Tetragonal TiNbCAs from first principles

TiNbCAs was built from TiNbCN (P4/mmm; itself made from TiNbN2 by substitution) by replacing N by As.

We optimised the atoms and lattice with plane-wave PBEsol, keeping the symmetry. For comparison we relaxed it with the machine-learned potential MACE-MPA-0 and r2SCAN+D3(BJ).

Computing times, on virtual CPUs of a shared Intel Xeon (Granite Rapids) server
Method | k-points | One run
PBEsol | 12×12×8 | 36 s on 1 CPU
r2SCAN+D3(BJ) | 12×12×8 | 60 s on 1 CPU
MACE-MPA-0 | n/a | under 1 s on 1 CPU
One run is the wall time to compute the 4-atom cell from scratch, at fixed geometry with those k-points, plus any analysis of its bands, orbitals and charges, which differs between methods.

A machine-learned potential finds that this structure, once disturbed, distorts and gains at least 131 meV per atom. The density of states is a broadened average over interpolated bands, and can be 20% or more from the value at the Fermi level itself. The formation energy's elemental references include diamond-cubic C. The Fermi velocity is from interpolated bands, which at times puts it 10 to 20% too low.

Property | Method and value
Formation energy (eV/atom) | PBEsol gives −0.257, MACE-MPA-0 gives −0.220, r2SCAN+D3(BJ) gives −0.345
Volume per atom (Å³) | PBEsol gives 13.88, MACE-MPA-0 gives 14.08, r2SCAN+D3(BJ) gives 14.03
Bulk modulus (GPa) | PBEsol gives 194, MACE-MPA-0 gives 196, r2SCAN+D3(BJ) gives 194
Density of states at E_F (states/eV per atom) | PBEsol gives 0.54, r2SCAN+D3(BJ) gives 0.53
Shear modulus (GPa) | PBEsol gives 109, MACE-MPA-0 gives 93, r2SCAN+D3(BJ) gives 115
Debye temperature from elasticity (K) | PBEsol gives 550, MACE-MPA-0 gives 513, r2SCAN+D3(BJ) gives 565
Highest phonon at Γ (cm⁻¹) | PBEsol gives 420, MACE-MPA-0 gives 359
Mean Fermi velocity (10⁵ m/s) | PBEsol gives 5.5, r2SCAN+D3(BJ) gives 5.7

It has no band gap in PBEsol, and the states at the Fermi level are mainly Ti d and Nb d.

At 0 K, PBEsol finds it unstable, with imaginary vibration at the zone centre (down to 151i cm⁻¹).

Tetragonal, P4/mmm (No. 123), with a = 3.361 Å, c = 4.916 Å
C 1b (0, 0, 1/2)
As 1c (1/2, 1/2, 0)
Ti 1a (0, 0, 0)
Nb 1d (1/2, 1/2, 1/2)